Relaxed structures: Cu3Sn

One point defect at a time was put into Cu3Sn: Cu vacancy; N interstitial. The perfect cell has 24 atoms. Its lattice was held, and the atoms relaxed.

A neutral Cu vacancy in Cu3Sn (P63/mmc), 24-atom cell, relaxed in PBEsol (our DFT code):
23
Lattice="2.746 4.7563 4.2363 2.746 -4.7563 4.2363 5.492 0 -4.2363" pbc="T T T"
Cu 4.152 -0.768 -1.085
Cu 5.515 1.388 -1.071
Cu 6.765 -0.809 -1.042
Cu 5.482 -1.462 1.048
Cu 1.282 0.742 1.048
Cu 4.222 0.745 1.049
Sn 5.447 3.193 0.954
Cu 6.94 -4.007 1.059
Sn 2.743 -1.584 1.059
Cu 6.775 0.741 1.053
Cu 8.236 3.275 1.071
Sn 8.196 -1.558 1.164
Cu 2.741 -3.212 3.203
Sn 5.526 -3.075 3.18
Cu 4.235 -0.74 3.189
Cu 9.793 -0.714 3.189
Cu 5.504 1.459 3.165
Sn 8.173 1.508 3.175
Sn 2.765 1.574 3.177
Cu 4.084 4.058 3.16
Cu 5.492 -1.482 5.302
Cu 4.211 0.727 5.305
Cu 6.753 0.74 5.307

A neutral Cu vacancy in Cu3Sn (P63/mmc), 24-atom cell, relaxed in LDA (CP2K):
23
Lattice="2.7298 4.7281 4.1969 2.7298 -4.7281 4.1969 5.4595 0 -4.1969" pbc="T T T"
Cu 4.134 -0.755 -1.072
Cu 5.482 1.388 -1.061
Cu 6.714 -0.799 -1.034
Cu 6.902 -3.985 1.049
Sn 2.727 -1.574 1.049
Cu 5.452 -1.446 1.041
Cu 1.267 0.735 1.04
Cu 4.205 0.74 1.04
Cu 6.734 0.732 1.043
Sn 5.416 3.175 0.954
Sn 8.148 -1.549 1.144
Cu 8.186 3.264 1.059
Cu 5.476 1.437 3.138
Sn 8.122 1.502 3.144
Sn 2.752 1.563 3.148
Cu 4.05 4.041 3.133
Cu 2.721 -3.202 3.17
Sn 5.491 -3.057 3.151
Cu 4.223 -0.733 3.158
Cu 9.729 -0.713 3.159
Cu 5.463 -1.469 5.253
Cu 4.191 0.717 5.256
Cu 6.708 0.73 5.255

A neutral N interstitial in Cu3Sn (P63/mmc), 24-atom cell, relaxed in PBEsol (our DFT code):
{"group": "R32", "cell": {"a": 9.513, "c": 12.709}, "sites": [["Cu", "9d", 0, 0.4943, 0], ["Cu", "9e", 0, 0.2069, 0.5], ["Cu", "18f", 0.0019, 0.4885, 0.3363], ["Cu", "18f", 0.0045, 0.1734, 0.8355], ["N", "3b", 0, 0, 0.5], ["Sn", "3a", 0, 0, 0], ["Sn", "6c", 0, 0, 0.3318], ["Sn", "9e", 0, 0.6711, 0.5]]}

A neutral N interstitial in Cu3Sn (P63/mmc), 24-atom cell, relaxed in LDA (CP2K):
{"group": "R32", "cell": {"a": 9.456, "c": 12.591}, "sites": [["Cu", "9d", 0, 0.4947, 0], ["Cu", "9e", 0, 0.2073, 0.5], ["Cu", "18f", 0.0024, 0.4878, 0.3365], ["Cu", "18f", 0.0045, 0.1737, 0.8357], ["N", "3b", 0, 0, 0.5], ["Sn", "3a", 0, 0, 0], ["Sn", "6c", 0, 0, 0.3318], ["Sn", "9e", 0, 0.6707, 0.5]]}
